Computed properties of NaGeP (P63mc)

The starting structure is a calculated one, made by putting other elements into a structure from the Materials Project or the Crystallography Open Database and relaxing it with the learned potential PET-OMat.

Method
r2SCAN: meta-GGA DFT (VASP), gave the structure
G0W0@HSE06: many-body GW (VASP), at the r2SCAN geometry
PBEsol: plane-wave DFT (VASP), relaxed for itself
PBEsol+SOC: plane-wave DFT (GPAW), at the r2SCAN geometry

Computing times, on virtual CPUs of a shared Intel Xeon server
Method | k-points | One run
r2SCAN (VASP) | 12×12×3 | not given
r2SCAN (GPAW) | 12×12×3 | 2 min on 2 CPUs
PBEsol (VASP) | 12×12×3 | not given
PBEsol+SOC (GPAW) | 12×12×3 | 2 min on 2 CPUs
MS2 (GPAW) | 12×12×3 | 2.2 min on 2 CPUs
HSE06 (VASP) | 7×7×2 | not given
G0W0@HSE06 (VASP) | 5×5×2 | not given
evGW0@r2SCAN (VASP) | 5×5×2 | not given
RPA@r2SCAN (VASP) | n/a | not given
One run is the wall time to compute the 6-atom cell from scratch, at fixed geometry with those k-points, plus any analysis of its bands, orbitals and charges, which differs between methods. The RPA's time for a cell covers about twenty starts of its program, on the primitive cell and several k-meshes, which count as one run.

The G0W0@HSE06 gap is rough, as its basis and k-mesh aren't fully converged. The formation energy's elemental references include orthorhombic P.

Properties
Property | r2SCAN | G0W0@HSE06 | PBEsol | PBEsol+SOC
Band gap (eV) | 0.84 | 1.47 | 0.55 | 0.42
Formation energy (eV/atom) | −0.366 | n/a | −0.292 | n/a
Volume per atom (Å³) | 21.49 | n/a | 21.39 | n/a
Harmonic-mean electron mass (m_e) | 0.281 | n/a | 0.264 | n/a
Harmonic-mean hole mass (m_e) | 0.44 | n/a | 0.43 | n/a

In r2SCAN the gap is indirect; the valence edge is mainly P p and Ge p. The self-consistent evGW0@r2SCAN in the program VASP gives a band gap of 1.39 eV.

Stability
At 0 K, the machine-learned potential PET-MAD-S 1.6 finds no imaginary vibration in a supercell of 24 atoms. The RPA's numerical error is about 5 meV per atom in a crystal with a clear gap and 15 in one without, or at times three times that, so it doesn't resolve smaller differences. In RPA@r2SCAN (VASP), at the r2SCAN geometry, this crystal's formation energy from the elements is −0.371 eV/atom.

Structure
The crystal is hexagonal (P63mc). Its primitive cell in POSCAR format:
NaGeP
1.0
3.6415 0 0
-1.8207 3.1536 0
0 0 11.2303
Na P Ge
2 2 2
Direct
0.3333 0.6667 0.0013
0.6667 0.3333 0.5013
0.3333 0.6667 0.3132
0.6667 0.3333 0.8132
0 0 0.2097
0 0 0.7097